Relaxed structures: Ca3Zn2Ga

In Ca3Zn2Ga, a fraction x of the Ca atoms was replaced by Sr. Every composition used one cell of 12 atoms with 6 of these sites, and the atoms and the lattice relaxed.

SrCa5Zn4Ga2 (P3m1), relaxed in PBEsol (VASP):
{"group": "P3m1", "cell": {"a": 5.162, "c": 12.652}, "sites": [["Ca", "1a", 0, 0, 0.7517], ["Ca", "1b", "1/3", "2/3", 0.0784], ["Ca", "1b", "1/3", "2/3", 0.5851], ["Ca", "1c", "2/3", "1/3", 0.4192], ["Ca", "1c", "2/3", "1/3", 0.9161], ["Ga", "1b", "1/3", "2/3", 0.8295], ["Ga", "1c", "2/3", "1/3", 0.1632], ["Sr", "1a", 0, 0, 0.2495], ["Zn", "1a", 0, 0, 0.5059], ["Zn", "1a", 0, 0, 0.9964], ["Zn", "1b", "1/3", "2/3", 0.3355], ["Zn", "1c", "2/3", "1/3", 0.6694]]}

Sr3Ca3Zn4Ga2 (P3m1), relaxed in PBEsol (VASP):
{"group": "P3m1", "cell": {"a": 5.258, "c": 12.929}, "sites": [["Ca", "1a", 0, 0, 0.7523], ["Ca", "1b", "1/3", "2/3", 0.082], ["Ca", "1c", "2/3", "1/3", 0.4152], ["Ga", "1b", "1/3", "2/3", 0.8292], ["Ga", "1c", "2/3", "1/3", 0.1695], ["Sr", "1a", 0, 0, 0.2492], ["Sr", "1b", "1/3", "2/3", 0.5831], ["Sr", "1c", "2/3", "1/3", 0.9181], ["Zn", "1a", 0, 0, 0.0013], ["Zn", "1a", 0, 0, 0.501], ["Zn", "1b", "1/3", "2/3", 0.3287], ["Zn", "1c", "2/3", "1/3", 0.6706]]}

Sr5CaZn4Ga2 (P3m1), relaxed in PBEsol (VASP):
{"group": "P3m1", "cell": {"a": 5.356, "c": 13.168}, "sites": [["Ca", "1a", 0, 0, 0.9187], ["Ga", "1a", 0, 0, 0.1651], ["Ga", "1c", "2/3", "1/3", 0.8341], ["Sr", "1a", 0, 0, 0.4153], ["Sr", "1b", "1/3", "2/3", 0.2472], ["Sr", "1b", "1/3", "2/3", 0.7548], ["Sr", "1c", "2/3", "1/3", 0.0789], ["Sr", "1c", "2/3", "1/3", 0.5847], ["Zn", "1a", 0, 0, 0.6761], ["Zn", "1b", "1/3", "2/3", 0.5004], ["Zn", "1b", "1/3", "2/3", 0.997], ["Zn", "1c", "2/3", "1/3", 0.3277]]}

Sr3Zn2Ga (P-3m1), relaxed in PBEsol (VASP):
{"group": "P-3m1", "cell": {"a": 5.406, "c": 13.278}, "sites": [["Ga", "2d", "1/3", "2/3", 0.8302], ["Sr", "2c", 0, 0, 0.2483], ["Sr", "2d", "1/3", "2/3", 0.0819], ["Sr", "2d", "1/3", "2/3", 0.5841], ["Zn", "1a", 0, 0, 0], ["Zn", "1b", 0, 0, 0.5], ["Zn", "2d", "1/3", "2/3", 0.3291]]}
